Relaxed structures: Li4SeO5

In Li4SeO5, one Se atom in 4 was replaced by S, V or Nb. All runs used one cell of 40 atoms, in which the atoms and the lattice relaxed.

Li4SeO5 (C2/c), relaxed in r2SCAN (VASP):
{"group": "C2/c", "cell": {"a": 8.66, "b": 5.731, "c": 7.784, "beta": 98.06}, "sites": [["Li", "8f", 0.1072, 0.1715, 0.4421], ["Li", "8f", 0.198, 0.3353, 0.1456], ["O", "4e", 0, 0.3706, 0.25], ["O", "8f", 0.089, 0.1782, 0.9273], ["O", "8f", 0.1791, 0.3291, 0.6595], ["Se", "4e", 0, 0.3286, 0.75]]}

S substituting for Se in Li4SeO5 (C2/c), 1 in 4, relaxed in r2SCAN (VASP):
{"group": "C2", "cell": {"a": 16.609, "b": 5.693, "c": 8.607, "beta": 112.81}, "sites": [["Li", "4c", 0.0498, 0.4573, 0.2516], ["Li", "4c", 0.052, 0.967, 0.7487], ["Li", "4c", 0.0941, 0.7979, 0.4874], ["Li", "4c", 0.0955, 0.2962, 0.9888], ["Li", "4c", 0.1505, 0.4511, 0.7574], ["Li", "4c", 0.1548, 0.9533, 0.2622], ["Li", "4c", 0.1953, 0.2905, 0.4998], ["Li", "4c", 0.1981, 0.7895, 0.9998], ["O", "2a", 0, 0.4936, 0], ["O", "2b", 0, 0.0226, 0.5], ["O", "4c", 0.0429, 0.2959, 0.7134], ["O", "4c", 0.0452, 0.7954, 0.2259], ["O", "4c", 0.0806, 0.4352, 0.5], ["O", "4c", 0.0891, 0.9479, 0.0001], ["O", "4c", 0.1603, 0.8006, 0.7478], ["O", "4c", 0.1603, 0.3047, 0.2519], ["O", "4c", 0.2045, 0.9525, 0.5232], ["O", "4c", 0.2046, 0.4522, 0.0261], ["O", "4c", 0.2485, 0.2554, 0.7489], ["S", "2b", 0, 0.297, 0.5], ["Se", "2a", 0, 0.796, 0], ["Se", "4c", 0.2498, 0.9527, 0.7484]]}

S substituting for Se in Li4SeO5 (C2/c), 1 in 4, relaxed in PBEsol (VASP):
{"group": "C2", "cell": {"a": 16.707, "b": 5.709, "c": 8.653, "beta": 112.8}, "sites": [["Li", "4c", 0.05, 0.207, 0.7528], ["Li", "4c", 0.0516, 0.7181, 0.2481], ["Li", "4c", 0.0942, 0.5487, 0.9887], ["Li", "4c", 0.0964, 0.0466, 0.4913], ["Li", "4c", 0.1502, 0.2005, 0.255], ["Li", "4c", 0.154, 0.7028, 0.7613], ["Li", "4c", 0.1957, 0.0399, 0.9995], ["Li", "4c", 0.198, 0.539, 0.4996], ["O", "2a", 0, 0.7723, 0], ["O", "2b", 0, 0.2423, 0.5], ["O", "4c", 0.0426, 0.0468, 0.2119], ["O", "4c", 0.0452, 0.5457, 0.7257], ["O", "4c", 0.0808, 0.1861, 0.9999], ["O", "4c", 0.0892, 0.6986, 0.5], ["O", "4c", 0.1599, 0.5502, 0.2478], ["O", "4c", 0.1603, 0.0539, 0.7522], ["O", "4c", 0.2042, 0.7016, 0.0233], ["O", "4c", 0.2049, 0.2015, 0.5266], ["O", "4c", 0.2486, 0.0064, 0.2486], ["S", "2a", 0, 0.0477, 0], ["Se", "2b", 0, 0.5461, 0.5], ["Se", "4c", 0.2496, 0.7024, 0.2483]]}

V substituting for Se in Li4SeO5 (C2/c), 1 in 4, spin-polarized, relaxed in r2SCAN (VASP):
{"group": "C2", "cell": {"a": 16.554, "b": 5.81, "c": 8.667, "beta": 112.58}, "sites": [["Li", "4c", 0.0524, 0.207, 0.7519], ["Li", "4c", 0.0552, 0.706, 0.2593], ["Li", "4c", 0.0962, 0.0395, 0.4871], ["Li", "4c", 0.0965, 0.5499, 0.9874], ["Li", "4c", 0.152, 0.2033, 0.2559], ["Li", "4c", 0.1542, 0.7039, 0.7613], ["Li", "4c", 0.1972, 0.0433, 0.0001], ["Li", "4c", 0.1993, 0.5368, 0.5009], ["O", "2a", 0, 0.7521, 0], ["O", "2b", 0, 0.2442, 0.5], ["O", "4c", 0.0435, 0.5404, 0.724], ["O", "4c", 0.0464, 0.0278, 0.2309], ["O", "4c", 0.0897, 0.2184, 0], ["O", "4c", 0.0899, 0.6909, 0.5036], ["O", "4c", 0.1607, 0.5552, 0.2502], ["O", "4c", 0.1615, 0.0517, 0.7505], ["O", "4c", 0.2049, 0.2062, 0.5264], ["O", "4c", 0.2051, 0.7091, 0.0259], ["O", "4c", 0.2492, 0.0029, 0.2499], ["Se", "2b", 0, 0.5406, 0.5], ["Se", "4c", 0.2498, 0.7056, 0.2493], ["V", "2a", 0, 0.067, 0]]}

V substituting for Se in Li4SeO5 (C2/c), 1 in 4, spin-polarized, relaxed in PBEsol (VASP):
{"group": "C2", "cell": {"a": 16.791, "b": 5.756, "c": 8.711, "beta": 112.73}, "sites": [["Li", "4c", 0.0514, 0.7122, 0.2461], ["Li", "4c", 0.0519, 0.2069, 0.7531], ["Li", "4c", 0.0953, 0.5417, 0.9922], ["Li", "4c", 0.0961, 0.0477, 0.483], ["Li", "4c", 0.1514, 0.203, 0.2519], ["Li", "4c", 0.154, 0.7044, 0.7623], ["Li", "4c", 0.1965, 0.0442, 0.9993], ["Li", "4c", 0.1978, 0.5409, 0.5], ["O", "2a", 0, 0.7376, 0], ["O", "2b", 0, 0.2452, 0.5], ["O", "4c", 0.0451, 0.5456, 0.7238], ["O", "4c", 0.0476, 0.0458, 0.2336], ["O", "4c", 0.0889, 0.6958, 0.5], ["O", "4c", 0.0903, 0.1992, 0.9986], ["O", "4c", 0.161, 0.5522, 0.2506], ["O", "4c", 0.1615, 0.0521, 0.75], ["O", "4c", 0.2044, 0.7049, 0.026], ["O", "4c", 0.2059, 0.2063, 0.5274], ["O", "4c", 0.25, 0.0063, 0.2494], ["Se", "2b", 0, 0.5458, 0.5], ["Se", "4c", 0.2497, 0.704, 0.2491], ["V", "2a", 0, 0.0452, 0]]}

Nb substituting for Se in Li4SeO5 (C2/c), 1 in 4, spin-polarized, relaxed in r2SCAN (VASP):
{"group": "C2", "cell": {"a": 16.822, "b": 5.772, "c": 8.762, "beta": 112.66}, "sites": [["Li", "4c", 0.0524, 0.7043, 0.2496], ["Li", "4c", 0.0531, 0.2091, 0.7504], ["Li", "4c", 0.0967, 0.0475, 0.4849], ["Li", "4c", 0.0975, 0.5365, 0.9939], ["Li", "4c", 0.1533, 0.7076, 0.7626], ["Li", "4c", 0.1548, 0.2048, 0.2595], ["Li", "4c", 0.1975, 0.5428, 0.4997], ["Li", "4c", 0.1993, 0.0477, 0.0006], ["Nb", "2a", 0, 0.0406, 0], ["O", "2a", 0, 0.7125, 0], ["O", "2b", 0, 0.248, 0.5], ["O", "4c", 0.0448, 0.5461, 0.7213], ["O", "4c", 0.0502, 0.044, 0.2442], ["O", "4c", 0.0884, 0.6936, 0.5003], ["O", "4c", 0.0968, 0.2038, 0.9978], ["O", "4c", 0.1624, 0.5545, 0.2529], ["O", "4c", 0.1631, 0.0528, 0.749], ["O", "4c", 0.2041, 0.7095, 0.0292], ["O", "4c", 0.2064, 0.2099, 0.528], ["O", "4c", 0.2483, 0.506, 0.749], ["Se", "2b", 0, 0.5456, 0.5], ["Se", "4c", 0.2497, 0.7064, 0.2504]]}

Nb substituting for Se in Li4SeO5 (C2/c), 1 in 4, spin-polarized, relaxed in PBEsol (VASP):
{"group": "C2", "cell": {"a": 16.896, "b": 5.783, "c": 8.802, "beta": 112.64}, "sites": [["Li", "4c", 0.0518, 0.7065, 0.2483], ["Li", "4c", 0.0527, 0.2091, 0.7513], ["Li", "4c", 0.0965, 0.0485, 0.4829], ["Li", "4c", 0.0973, 0.538, 0.9951], ["Li", "4c", 0.153, 0.7052, 0.7587], ["Li", "4c", 0.1532, 0.2044, 0.2529], ["Li", "4c", 0.1977, 0.542, 0.4998], ["Li", "4c", 0.1987, 0.0474, 0.9994], ["Nb", "2a", 0, 0.0422, 0], ["O", "2a", 0, 0.7145, 0], ["O", "2b", 0, 0.2466, 0.5], ["O", "4c", 0.0449, 0.5466, 0.721], ["O", "4c", 0.0501, 0.0453, 0.2427], ["O", "4c", 0.0887, 0.6941, 0.4999], ["O", "4c", 0.0965, 0.2045, 0.9975], ["O", "4c", 0.162, 0.5536, 0.2529], ["O", "4c", 0.1628, 0.051, 0.7491], ["O", "4c", 0.2043, 0.7084, 0.0295], ["O", "4c", 0.2065, 0.2088, 0.5284], ["O", "4c", 0.2485, 0.5066, 0.7492], ["Se", "2b", 0, 0.5457, 0.5], ["Se", "4c", 0.2497, 0.7054, 0.2504]]}
